Relaxed structures: Ba2In2O5

In Ba2In2O5, every Ba atom was replaced by Ca or Sr. Each began in the structure of Ba2In2O5, and the atoms and the lattice relaxed within its symmetry.

Ba2In2O5 (I-42m), relaxed in r2SCAN+D4:
{"group": "I-42m", "cell": {"a": 5.798, "c": 9.241}, "sites": [["Ba", "4c", 0, 0.5, 0], ["In", "4e", 0, 0, 0.223], ["O", "2a", 0, 0, 0], ["O", "8i", 0.2255, 0.2255, 0.6827]]}

Ca2In2O5 (I-42m), relaxed in PBEsol:
{"group": "I-42m", "cell": {"a": 5.061, "c": 10.21}, "sites": [["Ca", "4c", 0, 0.5, 0], ["In", "4e", 0, 0, 0.2133], ["O", "2a", 0, 0, 0], ["O", "8i", 0.2111, 0.2111, 0.6493]]}

Ca2In2O5 (I-42m), relaxed in r2SCAN+D4:
{"group": "I-42m", "cell": {"a": 5.072, "c": 10.188}, "sites": [["Ca", "4c", 0, 0.5, 0], ["In", "4e", 0, 0, 0.2128], ["O", "2a", 0, 0, 0], ["O", "8i", 0.211, 0.211, 0.6506]]}

Sr2In2O5 (I-42m), relaxed in PBEsol:
{"group": "I-42m", "cell": {"a": 5.387, "c": 9.865}, "sites": [["In", "4e", 0, 0, 0.2164], ["O", "2a", 0, 0, 0], ["O", "8i", 0.2176, 0.2176, 0.6602], ["Sr", "4c", 0, 0.5, 0]]}

Sr2In2O5 (I-42m), relaxed in r2SCAN+D4:
{"group": "I-42m", "cell": {"a": 5.422, "c": 9.785}, "sites": [["In", "4e", 0, 0, 0.2165], ["O", "2a", 0, 0, 0], ["O", "8i", 0.2181, 0.2181, 0.6625], ["Sr", "4c", 0, 0.5, 0]]}

Sr2In2O5 (I-42m), held on the lattice of Ba2In2O5, relaxed in r2SCAN:
{"group": "I-42m", "cell": {"a": 5.811, "c": 9.267}, "sites": [["In", "4e", 0, 0, 0.2236], ["O", "2a", 0, 0, 0], ["O", "8i", 0.2192, 0.2192, 0.6674], ["Sr", "4c", 0, 0.5, 0]]}

Sr2In2O5 (I-42m), held on the lattice of Ba2In2O5, relaxed in PBEsol:
{"group": "I-42m", "cell": {"a": 5.743, "c": 9.357}, "sites": [["In", "4e", 0, 0, 0.2229], ["O", "2a", 0, 0, 0], ["O", "8i", 0.219, 0.219, 0.664], ["Sr", "4c", 0, 0.5, 0]]}

Sr2In2O5 (I-42m), held on the lattice of Ba2In2O5, relaxed in r2SCAN+D4:
{"group": "I-42m", "cell": {"a": 5.798, "c": 9.24}, "sites": [["In", "4e", 0, 0, 0.2238], ["O", "2a", 0, 0, 0], ["O", "8i", 0.2194, 0.2194, 0.6673], ["Sr", "4c", 0, 0.5, 0]]}
